Relaxed structures: AlB2P3

In AlB2P3, every Al atom was replaced by Sc or In. Each began in the structure of AlB2P3, and the atoms and the lattice relaxed within its symmetry.

AlB2P3 (Cmcm), unstable to distortion according to a learned potential, relaxed in rev-vdW-DF2 (VASP):
{"group": "Cmcm", "cell": {"a": 3.381, "b": 18.407, "c": 6.705}, "sites": [["Al", "4c", 0, 0.2815, 0.75], ["B", "4c", 0, 0.0463, 0.25], ["B", "4c", 0, 0.3975, 0.25], ["P", "4c", 0, 0.0549, 0.75], ["P", "4c", 0, 0.2955, 0.25], ["P", "4c", 0, 0.4058, 0.75]]}

ScB2P3 (Cmcm), unstable to distortion according to a learned potential, relaxed in rev-vdW-DF2 (VASP):
{"group": "Cmcm", "cell": {"a": 3.278, "b": 20.732, "c": 5.308}, "sites": [["B", "4c", 0, 0.0364, 0.25], ["B", "4c", 0, 0.3987, 0.25], ["P", "4c", 0, 0.0544, 0.75], ["P", "4c", 0, 0.3069, 0.25], ["P", "4c", 0, 0.415, 0.75], ["Sc", "4c", 0, 0.2862, 0.75]]}

ScB2P3 (Cmcm), held on the lattice of AlB2P3, relaxed in rev-vdW-DF2 (VASP):
{"group": "Cmcm", "cell": {"a": 3.381, "b": 18.403, "c": 6.721}, "sites": [["B", "4c", 0, 0.0415, 0.25], ["B", "4c", 0, 0.402, 0.25], ["P", "4c", 0, 0.0557, 0.75], ["P", "4c", 0, 0.3029, 0.25], ["P", "4c", 0, 0.4143, 0.75], ["Sc", "4c", 0, 0.2856, 0.75]]}
